Relaxed structures: IrO2

In IrO2, one Ir atom in 8 was replaced by Y, Zr or Ru. All runs used one cell of 24 atoms, in which the atoms and the lattice relaxed.

Y substituting for Ir in IrO2 (P42/mnm), 1 in 8, relaxed in r2SCAN:
{"group": "Immm", "cell": {"a": 6.428, "b": 6.476, "c": 12.787}, "sites": [["Ir", "2c", 0, 0, 0.5], ["Ir", "4i", 0, 0, 0.2545], ["Ir", "4j", 0, 0.5, 0.1239], ["Ir", "4j", 0, 0.5, 0.371], ["O", "4g", 0, 0.325, 0], ["O", "4h", 0, 0.3101, 0.5], ["O", "8l", 0, 0.3085, 0.2505], ["O", "8m", 0.1941, 0, 0.3764], ["O", "8m", 0.2008, 0, 0.1371], ["Y", "2a", 0, 0, 0]]}

Y substituting for Ir in IrO2 (P42/mnm), 1 in 8, relaxed in PBEsol:
{"group": "Immm", "cell": {"a": 6.41, "b": 6.449, "c": 12.748}, "sites": [["Ir", "2c", 0, 0, 0.5], ["Ir", "4i", 0, 0, 0.2544], ["Ir", "4j", 0, 0.5, 0.1241], ["Ir", "4j", 0, 0.5, 0.3712], ["O", "4g", 0, 0.3252, 0], ["O", "4h", 0, 0.3101, 0.5], ["O", "8l", 0, 0.3087, 0.2504], ["O", "8m", 0.1938, 0, 0.3764], ["O", "8m", 0.2005, 0, 0.1368], ["Y", "2a", 0, 0, 0]]}

Y substituting for Ir in IrO2 (P42/mnm), 1 in 8, relaxed in HSE06:
{"group": "Immm", "cell": {"a": 6.388, "b": 6.469, "c": 12.692}, "sites": [["Ir", "2c", 0, 0, 0.5], ["Ir", "4i", 0, 0, 0.2548], ["Ir", "4j", 0, 0.5, 0.124], ["Ir", "4j", 0, 0.5, 0.3709], ["O", "4g", 0, 0.3247, 0], ["O", "4h", 0, 0.3107, 0.5], ["O", "8l", 0, 0.3085, 0.2508], ["O", "8m", 0.1958, 0, 0.3765], ["O", "8m", 0.2016, 0, 0.1374], ["Y", "2a", 0, 0, 0]]}

Zr substituting for Ir in IrO2 (P42/mnm), 1 in 8, relaxed in r2SCAN:
{"group": "Immm", "cell": {"a": 6.418, "b": 6.435, "c": 12.685}, "sites": [["Ir", "2c", 0, 0, 0.5], ["Ir", "4i", 0, 0, 0.2526], ["Ir", "4j", 0, 0.5, 0.1269], ["Ir", "4j", 0, 0.5, 0.3748], ["O", "4e", 0.183, 0.5, 0.5], ["O", "4f", 0.191, 0.5, 0], ["O", "8l", 0, 0.1937, 0.3761], ["O", "8l", 0, 0.1962, 0.1292], ["O", "8m", 0.1922, 0.5, 0.2492], ["Zr", "2a", 0, 0, 0]]}

Zr substituting for Ir in IrO2 (P42/mnm), 1 in 8, relaxed in PBEsol:
{"group": "Immm", "cell": {"a": 6.396, "b": 6.415, "c": 12.647}, "sites": [["Ir", "2c", 0, 0, 0.5], ["Ir", "4i", 0, 0, 0.2524], ["Ir", "4j", 0, 0.5, 0.1269], ["Ir", "4j", 0, 0.5, 0.3748], ["O", "4e", 0.1826, 0.5, 0.5], ["O", "4f", 0.1908, 0.5, 0], ["O", "8l", 0, 0.1935, 0.3761], ["O", "8l", 0, 0.1963, 0.1291], ["O", "8m", 0.192, 0.5, 0.2493], ["Zr", "2a", 0, 0, 0]]}

Zr substituting for Ir in IrO2 (P42/mnm), 1 in 8, relaxed in HSE06:
{"group": "Immm", "cell": {"a": 6.384, "b": 6.424, "c": 12.582}, "sites": [["Ir", "2c", 0, 0, 0.5], ["Ir", "4i", 0, 0, 0.2529], ["Ir", "4j", 0, 0.5, 0.1268], ["Ir", "4j", 0, 0.5, 0.3746], ["O", "4e", 0.1828, 0.5, 0.5], ["O", "4f", 0.1915, 0.5, 0], ["O", "8l", 0, 0.1946, 0.3764], ["O", "8l", 0, 0.1958, 0.1295], ["O", "8m", 0.1932, 0.5, 0.2489], ["Zr", "2a", 0, 0, 0]]}

Ru substituting for Ir in IrO2 (P42/mnm), 1 in 8, relaxed in r2SCAN:
{"group": "Immm", "cell": {"a": 6.344, "b": 6.345, "c": 12.622}, "sites": [["Ir", "2c", 0, 0, 0.5], ["Ir", "4i", 0, 0, 0.2493], ["Ir", "4j", 0, 0.5, 0.1254], ["Ir", "4j", 0, 0.5, 0.3756], ["O", "4e", 0.1929, 0.5, 0.5], ["O", "4f", 0.1915, 0.5, 0], ["O", "8l", 0, 0.1915, 0.375], ["O", "8l", 0, 0.1915, 0.1245], ["O", "8m", 0.1914, 0.5, 0.2504], ["Ru", "2a", 0, 0, 0]]}

Ru substituting for Ir in IrO2 (P42/mnm), 1 in 8, relaxed in PBEsol:
{"group": "Immm", "cell": {"a": 6.322, "b": 6.322, "c": 12.588}, "sites": [["Ir", "2c", 0, 0, 0.5], ["Ir", "4i", 0, 0, 0.2493], ["Ir", "4j", 0, 0.5, 0.1244], ["Ir", "4j", 0, 0.5, 0.3747], ["O", "4g", 0, 0.3074, 0], ["O", "4h", 0, 0.3087, 0.5], ["O", "8l", 0, 0.3088, 0.2496], ["O", "8m", 0.1911, 0, 0.1243], ["O", "8m", 0.1913, 0, 0.375], ["Ru", "2a", 0, 0, 0]]}

Ru substituting for Ir in IrO2 (P42/mnm), 1 in 8, relaxed in HSE06:
{"group": "Immm", "cell": {"a": 6.307, "b": 6.332, "c": 12.517}, "sites": [["Ir", "2c", 0, 0, 0.5], ["Ir", "4i", 0, 0, 0.2494], ["Ir", "4j", 0, 0.5, 0.1253], ["Ir", "4j", 0, 0.5, 0.3754], ["O", "4e", 0.1951, 0.5, 0.5], ["O", "4f", 0.1929, 0.5, 0], ["O", "8l", 0, 0.1915, 0.375], ["O", "8l", 0, 0.1915, 0.1245], ["O", "8m", 0.192, 0.5, 0.2502], ["Ru", "2a", 0, 0, 0]]}
